Relaxed structures: KCd4P3

In KCd4P3, one Cd atom in 16 (3-fold site) was replaced by Zn or Ga. All runs used one cell of 32 atoms, in which the atoms and the lattice relaxed.

KCd4P3 (R-3m), relaxed in r2SCAN:
{"group": "R-3m", "cell": {"a": 4.367, "c": 35.658}, "sites": [["Cd", "6c", 0, 0, 0.1982], ["Cd", "6c", 0, 0, 0.409], ["K", "3a", 0, 0, 0], ["P", "3b", 0, 0, 0.5], ["P", "6c", 0, 0, 0.2706]]}

KCd4P3 (R-3m), relaxed in r2SCAN+D4:
{"group": "R-3m", "cell": {"a": 4.352, "c": 35.362}, "sites": [["Cd", "6c", 0, 0, 0.1982], ["Cd", "6c", 0, 0, 0.409], ["K", "3a", 0, 0, 0], ["P", "3b", 0, 0, 0.5], ["P", "6c", 0, 0, 0.2711]]}

KCd4P3 (R-3m), relaxed in HSE06:
{"group": "R-3m", "cell": {"a": 4.371, "c": 35.902}, "sites": [["Cd", "6c", 0, 0, 0.198], ["Cd", "6c", 0, 0, 0.4092], ["K", "3a", 0, 0, 0], ["P", "3b", 0, 0, 0.5], ["P", "6c", 0, 0, 0.27]]}

KCd4P3 (R-3m), relaxed in HSE12s+SOC:
{"group": "R-3m", "cell": {"a": 4.371, "c": 35.904}, "sites": [["Cd", "6c", 0, 0, 0.198], ["Cd", "6c", 0, 0, 0.4092], ["K", "3a", 0, 0, 0], ["P", "3b", 0, 0, 0.5], ["P", "6c", 0, 0, 0.2699]]}

Zn substituting for Cd (3-fold site) in KCd4P3 (R-3m), 1 in 16, relaxed in r2SCAN:
{"group": "R3m", "cell": {"a": 8.669, "c": 35.809}, "sites": [["Cd", "3a", 0, 0, 0.0868], ["Cd", "3a", 0, 0, 0.2993], ["Cd", "3a", 0, 0, 0.6962], ["Cd", "9b", 0.001, 0.5005, 0.0927], ["Cd", "9b", 0.1669, 0.3338, 0.2432], ["Cd", "9b", 0.1767, 0.3535, 0.0324], ["Cd", "9b", 0.178, 0.356, 0.636], ["K", "3a", 0, 0, 0.5017], ["K", "9b", 0.1685, 0.3371, 0.8329], ["P", "3a", 0, 0, 0.0058], ["P", "3a", 0, 0, 0.2272], ["P", "3a", 0, 0, 0.7687], ["P", "9b", 0.0008, 0.5004, 0.9979], ["P", "9b", 0.0009, 0.5005, 0.7712], ["P", "9b", 0.1745, 0.3491, 0.5642], ["Zn", "3a", 0, 0, 0.9027]]}

Zn substituting for Cd (3-fold site) in KCd4P3 (R-3m), 1 in 16, relaxed in PBEsol:
{"group": "R3m", "cell": {"a": 8.594, "c": 35.296}, "sites": [["Cd", "3a", 0, 0, 0.0863], ["Cd", "3a", 0, 0, 0.2994], ["Cd", "3a", 0, 0, 0.6962], ["Cd", "9b", 0.0012, 0.5006, 0.0914], ["Cd", "9b", 0.1667, 0.3334, 0.2443], ["Cd", "9b", 0.1765, 0.3529, 0.0322], ["Cd", "9b", 0.178, 0.3561, 0.6361], ["K", "3a", 0, 0, 0.5017], ["K", "9b", 0.1683, 0.3366, 0.8329], ["P", "3a", 0, 0, 0.006], ["P", "3a", 0, 0, 0.2268], ["P", "3a", 0, 0, 0.769], ["P", "9b", 0.0001, 0.5001, 0.9978], ["P", "9b", 0.0011, 0.5005, 0.7716], ["P", "9b", 0.1741, 0.3482, 0.5639], ["Zn", "3a", 0, 0, 0.9035]]}

Zn substituting for Cd (3-fold site) in KCd4P3 (R-3m), 1 in 16, relaxed in r2SCAN+D4:
{"group": "R3m", "cell": {"a": 8.639, "c": 35.522}, "sites": [["Cd", "3a", 0, 0, 0.2006], ["Cd", "3a", 0, 0, 0.4128], ["Cd", "3a", 0, 0, 0.8036], ["Cd", "9b", 0.0006, 0.5003, 0.5902], ["Cd", "9b", 0.0191, 0.5095, 0.8009], ["Cd", "9b", 0.0222, 0.5111, 0.1974], ["Cd", "9b", 0.1671, 0.3342, 0.7408], ["K", "3a", 0, 0, 0.9985], ["K", "9b", 0.0035, 0.5018, 0.0004], ["P", "3a", 0, 0, 0.2731], ["P", "3a", 0, 0, 0.4943], ["P", "3a", 0, 0, 0.7308], ["P", "9b", 0.0157, 0.5078, 0.2696], ["P", "9b", 0.1669, 0.3338, 0.8354], ["P", "9b", 0.1671, 0.3342, 0.0616], ["Zn", "3a", 0, 0, 0.5974]]}

Zn substituting for Cd (3-fold site) in KCd4P3 (R-3m), 1 in 16, relaxed in HSE06:
{"group": "R3m", "cell": {"a": 8.682, "c": 36.027}, "sites": [["Cd", "3a", 0, 0, 0.3037], ["Cd", "3a", 0, 0, 0.7002], ["Cd", "3a", 0, 0, 0.9134], ["Cd", "9b", 0.0006, 0.5003, 0.0899], ["Cd", "9b", 0.0186, 0.5093, 0.3013], ["Cd", "9b", 0.0209, 0.5105, 0.6973], ["Cd", "9b", 0.167, 0.3341, 0.2409], ["K", "3a", 0, 0, 0.4986], ["K", "9b", 0.0046, 0.5023, 0.5003], ["P", "3a", 0, 0, 0.2316], ["P", "3a", 0, 0, 0.7719], ["P", "3a", 0, 0, 0.9948], ["P", "9b", 0.0142, 0.5071, 0.7687], ["P", "9b", 0.1669, 0.3338, 0.3352], ["P", "9b", 0.1672, 0.3343, 0.5628], ["Zn", "3a", 0, 0, 0.0965]]}

Zn substituting for Cd (3-fold site) in KCd4P3 (R-3m), 1 in 16, relaxed in HSE12s+SOC:
{"group": "R3m", "cell": {"a": 8.683, "c": 36.03}, "sites": [["Cd", "3a", 0, 0, 0.0868], ["Cd", "3a", 0, 0, 0.3], ["Cd", "3a", 0, 0, 0.6965], ["Cd", "9b", 0.0007, 0.5003, 0.0923], ["Cd", "9b", 0.167, 0.334, 0.2433], ["Cd", "9b", 0.1753, 0.3506, 0.032], ["Cd", "9b", 0.1765, 0.3529, 0.636], ["K", "3a", 0, 0, 0.5012], ["K", "9b", 0.169, 0.338, 0.833], ["P", "3a", 0, 0, 0.005], ["P", "3a", 0, 0, 0.2283], ["P", "3a", 0, 0, 0.7685], ["P", "9b", 0.0004, 0.5002, 0.9982], ["P", "9b", 0.0009, 0.5004, 0.7705], ["P", "9b", 0.1736, 0.3472, 0.5646], ["Zn", "3a", 0, 0, 0.9036]]}

Ga substituting for Cd (3-fold site) in KCd4P3 (R-3m), 1 in 16, relaxed in r2SCAN:
{"group": "R3m", "cell": {"a": 8.746, "c": 35.308}, "sites": [["Cd", "3a", 0, 0, 0.1972], ["Cd", "3a", 0, 0, 0.405], ["Cd", "3a", 0, 0, 0.801], ["Cd", "9b", 0.0012, 0.5006, 0.4111], ["Cd", "9b", 0.1679, 0.3358, 0.9234], ["Cd", "9b", 0.1741, 0.3482, 0.1377], ["Cd", "9b", 0.1779, 0.3557, 0.5295], ["Ga", "3a", 0, 0, 0.583], ["K", "3a", 0, 0, 0.0011], ["K", "9b", 0.1687, 0.3374, 0.3335], ["P", "3a", 0, 0, 0.2716], ["P", "3a", 0, 0, 0.5089], ["P", "3a", 0, 0, 0.7281], ["P", "9b", 0.0178, 0.5089, 0.2692], ["P", "9b", 0.1667, 0.3334, 0.0644], ["P", "9b", 0.168, 0.336, 0.8326]]}

Ga substituting for Cd (3-fold site) in KCd4P3 (R-3m), 1 in 16, relaxed in PBEsol:
{"group": "R3m", "cell": {"a": 8.67, "c": 34.803}, "sites": [["Cd", "3a", 0, 0, 0.1973], ["Cd", "3a", 0, 0, 0.4057], ["Cd", "3a", 0, 0, 0.8013], ["Cd", "9b", 0.0014, 0.5007, 0.4122], ["Cd", "9b", 0.168, 0.3361, 0.9225], ["Cd", "9b", 0.1751, 0.3502, 0.1376], ["Cd", "9b", 0.1784, 0.3568, 0.5293], ["Ga", "3a", 0, 0, 0.5829], ["K", "3a", 0, 0, 0.0012], ["K", "9b", 0.1685, 0.3371, 0.3337], ["P", "3a", 0, 0, 0.2721], ["P", "3a", 0, 0, 0.5088], ["P", "3a", 0, 0, 0.7278], ["P", "9b", 0.0004, 0.5002, 0.7306], ["P", "9b", 0.0165, 0.5083, 0.2695], ["P", "9b", 0.1688, 0.3376, 0.8323]]}

Ga substituting for Cd (3-fold site) in KCd4P3 (R-3m), 1 in 16, relaxed in r2SCAN+D4:
{"group": "R3m", "cell": {"a": 8.716, "c": 35.006}, "sites": [["Cd", "3a", 0, 0, 0.3011], ["Cd", "3a", 0, 0, 0.6974], ["Cd", "3a", 0, 0, 0.905], ["Cd", "9b", 0.001, 0.5005, 0.9111], ["Cd", "9b", 0.1679, 0.3358, 0.4234], ["Cd", "9b", 0.1743, 0.3485, 0.6375], ["Cd", "9b", 0.1778, 0.3555, 0.0295], ["Ga", "3a", 0, 0, 0.0833], ["K", "3a", 0, 0, 0.5008], ["K", "9b", 0.1686, 0.3373, 0.8336], ["P", "3a", 0, 0, 0.0089], ["P", "3a", 0, 0, 0.2278], ["P", "3a", 0, 0, 0.7721], ["P", "9b", 0.0001, 0.5, 0.2305], ["P", "9b", 0.0178, 0.5089, 0.7697], ["P", "9b", 0.1683, 0.3366, 0.3326]]}

Ga substituting for Cd (3-fold site) in KCd4P3 (R-3m), 1 in 16, relaxed in HSE06:
{"group": "R3m", "cell": {"a": 8.745, "c": 35.626}, "sites": [["Cd", "3a", 0, 0, 0.3012], ["Cd", "3a", 0, 0, 0.6973], ["Cd", "3a", 0, 0, 0.9053], ["Cd", "9b", 0.001, 0.5005, 0.9112], ["Cd", "9b", 0.168, 0.336, 0.423], ["Cd", "9b", 0.1733, 0.3466, 0.6377], ["Cd", "9b", 0.1772, 0.3544, 0.0295], ["Ga", "3a", 0, 0, 0.0825], ["K", "3a", 0, 0, 0.5013], ["K", "9b", 0.1689, 0.3379, 0.8334], ["P", "3a", 0, 0, 0.0088], ["P", "3a", 0, 0, 0.2288], ["P", "3a", 0, 0, 0.7711], ["P", "9b", 0.018, 0.509, 0.7687], ["P", "9b", 0.1667, 0.3335, 0.565], ["P", "9b", 0.1679, 0.3357, 0.3328]]}
